Relaxed structures: Mn2CoGa

In Mn2CoGa, one Co atom in 8 was replaced by Al, Ru or Rh. All runs used one cell of 32 atoms, in which the atoms and the lattice relaxed.

Al substituting for Co in Mn2CoGa (F-43m), 1 in 8, spin-polarized, relaxed in PBEsol (doubtful):
{"group": "F-43m", "cell": {"a": 11.375}, "sites": [["Al", "4d", 0.25, 0.25, 0.75], ["Co", "4c", 0.25, 0.25, 0.25], ["Co", "24f", 0, 0, 0.2505], ["Ga", "16e", 0.1205, 0.1205, 0.8795], ["Ga", "16e", 0.1255, 0.1255, 0.3745], ["Mn", "4a", 0, 0, 0], ["Mn", "4b", 0, 0, 0.5], ["Mn", "16e", 0.1234, 0.1234, 0.6234], ["Mn", "16e", 0.1254, 0.1254, 0.1254], ["Mn", "24g", 0.0018, 0.25, 0.75]]}

Al substituting for Co in Mn2CoGa (F-43m), 1 in 8, spin-polarized, relaxed in r2SCAN (doubtful):
{"group": "F-43m", "cell": {"a": 11.943}, "sites": [["Al", "4d", 0.25, 0.25, 0.75], ["Co", "4c", 0.25, 0.25, 0.25], ["Co", "24f", 0, 0, 0.2502], ["Ga", "16e", 0.1196, 0.1196, 0.8804], ["Ga", "16e", 0.1265, 0.1265, 0.3735], ["Mn", "4a", 0, 0, 0], ["Mn", "4b", 0, 0, 0.5], ["Mn", "16e", 0.1197, 0.1197, 0.6197], ["Mn", "16e", 0.1268, 0.1268, 0.1268], ["Mn", "24g", 0.0027, 0.25, 0.75]]}

Ru substituting for Co in Mn2CoGa (F-43m), 1 in 8, spin-polarized, relaxed in PBEsol (doubtful):
{"group": "F-43m", "cell": {"a": 11.384}, "sites": [["Co", "4c", 0.25, 0.25, 0.25], ["Co", "24f", 0, 0, 0.25], ["Ga", "16e", 0.1225, 0.1225, 0.8775], ["Ga", "16e", 0.1249, 0.1249, 0.3751], ["Mn", "4a", 0, 0, 0], ["Mn", "4b", 0, 0, 0.5], ["Mn", "16e", 0.1219, 0.1219, 0.6219], ["Mn", "16e", 0.1252, 0.1252, 0.1252], ["Mn", "24g", 0.0005, 0.25, 0.25], ["Ru", "4d", 0.25, 0.25, 0.75]]}

Ru substituting for Co in Mn2CoGa (F-43m), 1 in 8, spin-polarized, relaxed in r2SCAN (doubtful):
{"group": "F-43m", "cell": {"a": 11.83}, "sites": [["Co", "4c", 0.25, 0.25, 0.25], ["Co", "24f", 0, 0, 0.2513], ["Ga", "16e", 0.1225, 0.1225, 0.8775], ["Ga", "16e", 0.1256, 0.1256, 0.3744], ["Mn", "4a", 0, 0, 0], ["Mn", "4b", 0, 0, 0.5], ["Mn", "16e", 0.1222, 0.1222, 0.6222], ["Mn", "16e", 0.1256, 0.1256, 0.1256], ["Mn", "24g", 0.0021, 0.25, 0.75], ["Ru", "4d", 0.25, 0.25, 0.75]]}

Rh substituting for Co in Mn2CoGa (F-43m), 1 in 8, spin-polarized, relaxed in PBEsol (doubtful):
{"group": "F-43m", "cell": {"a": 11.38}, "sites": [["Co", "4c", 0.25, 0.25, 0.25], ["Co", "24f", 0, 0, 0.2501], ["Ga", "16e", 0.1226, 0.1226, 0.8774], ["Ga", "16e", 0.1251, 0.1251, 0.3749], ["Mn", "4a", 0, 0, 0], ["Mn", "4b", 0, 0, 0.5], ["Mn", "16e", 0.1216, 0.1216, 0.6216], ["Mn", "16e", 0.1251, 0.1251, 0.1251], ["Mn", "24g", 0.0006, 0.25, 0.25], ["Rh", "4d", 0.25, 0.25, 0.75]]}

Rh substituting for Co in Mn2CoGa (F-43m), 1 in 8, spin-polarized, relaxed in r2SCAN (doubtful):
{"group": "F-43m", "cell": {"a": 11.841}, "sites": [["Co", "4c", 0.25, 0.25, 0.25], ["Co", "24f", 0, 0, 0.2506], ["Ga", "16e", 0.1228, 0.1228, 0.8772], ["Ga", "16e", 0.1254, 0.1254, 0.3746], ["Mn", "4a", 0, 0, 0], ["Mn", "4b", 0, 0, 0.5], ["Mn", "16e", 0.1223, 0.1223, 0.6223], ["Mn", "16e", 0.1253, 0.1253, 0.1253], ["Mn", "24g", 0.0009, 0.25, 0.75], ["Rh", "4d", 0.25, 0.25, 0.75]]}
